Relaxed structures: WTe2

In a sheet of WTe2, one W atom in 12 was replaced by Sc, Mo or In. All runs used one cell of 36 atoms, in which the atoms and the in-plane lattice relaxed.

Sc substituting for W in a sheet of WTe2, 1 in 12, spin-polarized, relaxed in PBE (Quantum ESPRESSO):
36
Lattice="10.8096 6.2409 0 -10.8096 6.2409 0 0 0 16.6369" pbc="T T F"
Te -3.667 2.119 6.486
Te -0.12 2.15 6.503
Te 3.724 2.15 6.503
Te 1.802 5.147 6.528
Te -5.451 5.228 6.528
Te -1.867 5.236 6.486
Te 5.471 5.236 6.486
Te 9.054 5.228 6.528
Te 0.002 8.246 6.486
Te 3.601 8.246 6.486
Te -3.539 8.36 6.486
Te 1.802 11.303 6.503
Sc 1.802 1.04 8.318
W -3.638 4.181 8.318
W -0.102 4.244 8.318
W 3.705 4.244 8.318
W 7.242 4.181 8.318
W 1.802 7.241 8.318
W -5.282 7.328 8.318
W -1.802 7.281 8.318
W 5.405 7.281 8.318
W 8.885 7.328 8.318
W -0.021 10.272 8.318
W 3.624 10.272 8.318
Te -0.12 2.15 10.133
Te 3.724 2.15 10.133
Te 1.802 5.147 10.109
Te -5.451 5.228 10.109
Te 9.054 5.228 10.109
Te 1.802 11.303 10.133
Te -3.667 2.119 10.151
Te -1.867 5.236 10.151
Te 5.471 5.236 10.151
Te 0.002 8.246 10.151
Te 3.601 8.246 10.151
Te -3.539 8.36 10.151

Mo substituting for W in a sheet of WTe2, 1 in 12, relaxed in PBE (Quantum ESPRESSO):
36
Lattice="10.7035 6.1796 0 -10.7035 6.1796 0 0 0 16.6369" pbc="T T F"
Te -3.568 2.061 6.5
Te 0.004 2.058 6.501
Te 3.564 2.058 6.501
Te -1.785 5.149 6.5
Te 1.784 5.147 6.501
Te 5.353 5.149 6.5
Te -8.92 5.154 6.501
Te -5.354 5.151 6.501
Te 8.922 5.151 6.501
Te -3.567 8.241 6.5
Te 0.001 8.239 6.5
Te 3.567 8.239 6.5
W -1.781 1.034 8.318
Mo 1.784 1.03 8.318
W -3.57 4.121 8.318
W -0.002 4.115 8.318
W 3.57 4.115 8.318
W 7.137 4.121 8.318
W -5.354 7.213 8.318
W -1.784 7.21 8.318
W 1.784 7.207 8.318
W 5.352 7.21 8.318
W 0.005 10.3 8.318
W 3.563 10.3 8.318
Te -3.568 2.061 10.137
Te 0.004 2.058 10.136
Te 3.564 2.058 10.136
Te -1.785 5.149 10.137
Te 1.784 5.147 10.136
Te 5.353 5.149 10.137
Te -8.92 5.154 10.136
Te -5.354 5.151 10.136
Te 8.922 5.151 10.136
Te -3.567 8.241 10.137
Te 0.001 8.239 10.137
Te 3.567 8.239 10.137

In substituting for W in a sheet of WTe2, 1 in 12, spin-polarized, relaxed in PBE (Quantum ESPRESSO):
36
Lattice="10.8668 6.2739 0 -10.8668 6.2739 0 0 0 16.6369" pbc="T T F"
Te -3.726 2.153 6.465
Te -0.227 2.222 6.523
Te 3.849 2.222 6.523
Te 1.811 5.155 6.549
Te -5.497 5.265 6.549
Te -1.917 5.287 6.465
Te 5.539 5.287 6.465
Te 9.119 5.265 6.549
Te 0.002 8.244 6.465
Te 3.62 8.244 6.465
Te -3.518 8.427 6.465
Te 1.811 11.241 6.523
In 1.811 1.046 8.318
W -3.66 4.204 8.318
W 7.282 4.204 8.318
W -0.165 4.344 8.318
W 3.787 4.344 8.318
W -1.811 7.32 8.318
W 1.811 7.276 8.318
W 5.433 7.32 8.318
W -5.211 7.381 8.318
W 8.834 7.381 8.318
W -0.058 10.233 8.318
W 3.68 10.233 8.318
Te -0.227 2.222 10.114
Te 3.849 2.222 10.114
Te 1.811 5.155 10.088
Te -5.497 5.265 10.088
Te 9.119 5.265 10.088
Te 1.811 11.241 10.114
Te -3.726 2.153 10.171
Te -1.917 5.287 10.171
Te 5.539 5.287 10.171
Te 0.002 8.244 10.171
Te 3.62 8.244 10.171
Te -3.518 8.427 10.171
